Orthorhombic Ca2Zn4Al3Sn from first principles

This crystal was built from CaZn2Al2 (I4/mmm) by replacing 25% of the Al by Sn in an ordered pattern.

How was it computed?
Structure relaxed by r2SCAN in our DFT code. Relaxed separately: the machine-learned potential MACE-MPA-0 and SG4 (VASP).

Computing times, on virtual CPUs of a shared Intel Xeon server
Method | k-points | One run
r2SCAN (our DFT code) | 6×6×6 | 3.4 min on 2 CPUs
SG4 (VASP) | 6×6×6 | not given
r2SCAN (our DFT code, second run) | 6×6×6 | 3.9 min on 1 CPU
MACE-MPA-0 | n/a | 1 s on 1 CPU
One run is the wall time to compute the 10-atom cell from scratch, at fixed geometry with those k-points, plus any analysis of its bands, orbitals and charges, which differs between methods.

SG4 is a GGA for solids, built on the semiclassical atom's expansion to fourth order. The density of states is a broadened average over interpolated bands, and can be 20% or more from the value at the Fermi level itself.

Where are the atoms?
The crystal is orthorhombic (C222). Its primitive cell in extended XYZ format, in Å:
10
Lattice="4.1313 4.1313 0 4.1303 -4.1303 0 -2.0656 -2.0656 -5.7877" pbc="T T T"
Sn 2.065 0 -2.894
Al 2.065 -4.131 -2.894
Al 0 -2.065 -2.894
Al 4.131 -2.065 -2.894
Ca 0.019 -0.019 0
Ca 4.111 0.02 0
Zn 6.196 -1.968 -1.216
Zn 2.065 -2.162 -1.216
Zn 4.228 0 -4.571
Zn 4.033 -4.13 -4.571

What is known of its stability?
At 0 K, PBEsol in our DFT code finds no imaginary vibration at the zone centre. Its r2SCAN energy of mixing from CaZn2Al2 and CaZn2Sn2 in the I4/mmm structure is −7 meV/atom.

What does the calculation predict?
Property | Method and value
Formation energy (eV/atom) | r2SCAN gives −0.333, MACE-MPA-0 gives −0.285, SG4 gives −0.289
Volume per atom (Å³) | r2SCAN gives 19.75, MACE-MPA-0 gives 20.32, SG4 gives 19.49
Bulk modulus (GPa) | r2SCAN gives 67, MACE-MPA-0 gives 53
Density of states within 0.4 eV of E_F (states/eV per atom) | r2SCAN gives 0.24, SG4 gives 0.26
Shear modulus (GPa) | r2SCAN gives 48, MACE-MPA-0 gives 30

It has no band gap in r2SCAN.